Computed properties of In2GaAlSb4 (Fmm2)

This crystal was derived from In2GaAlSb4 (Pm; itself made from InSb by substitution) by rearranging the Al and In atoms into a pattern of space group Fmm2.

How was it computed?
VASP relaxed the cell in PBE, with PBE PAW potentials (Al, Ga_d, In_d, Sb), a 450 eV cutoff, Gaussian smearing of 0.02 eV. That geometry also served for mBJ (VASP). A copy was also relaxed with the machine-learned potential PET-OMat-S.

Computing times, on virtual CPUs of a shared server
Method | k-points | One run
PBE (VASP) | 3×3×3 | 4.2 min on 2 CPUs
mBJ (VASP) | 3×3×3 | 5.5 min on 2 CPUs
HSEsol (VASP) | 2×2×2 | 6.2 min on 12 CPUs
PET-OMat-S | n/a | under 1 s on 1 CPU
One run is the wall time to compute the 16-atom cell from scratch, at fixed geometry with those k-points, plus any analysis of its bands, orbitals and charges, which differs between methods.

Where are the atoms?
data_In2GaAlSb4
_symmetry_space_group_name_H-M 'Fmm2'
_symmetry_Int_Tables_number 42
_cell_length_a 9.101
_cell_length_b 18.201
_cell_length_c 12.827
_cell_angle_alpha 90
_cell_angle_beta 90
_cell_angle_gamma 90
loop_
_atom_site_label
_atom_site_fract_x
_atom_site_fract_y
_atom_site_fract_z
Al1 0 0.3818 0.2447
In1 0 0.1247 0.2447
Ga1 0.2496 0 0.4953
In2 0.25 0.25 0.4944
Sb1 0 0.2584 0.3617
Sb2 0.2598 0.1195 0.1199
Sb3 0 0 0.875
Sb4 0 0 0.3799

Al has 4 Sb at 2.70 to 2.72 Å; In has 4 Sb at 2.85 to 2.87 Å; Ga has 4 Sb at 2.70 to 2.75 Å.

What does the calculation predict?
Property | Method and value
Band gap (eV) | PBE gives 0.00, mBJ gives 0.54
Formation energy (eV/atom) | PBE gives −0.132, PET-OMat-S gives −0.119
Volume per atom (Å³) | PBE gives 33.20, PET-OMat-S gives 33.17
Bulk modulus (GPa) | PET-OMat-S gives 40

It has no band gap in PBE.

What is known of its stability?
At 0 K, PET-OMat-S finds no imaginary vibration in a supercell of 64 atoms.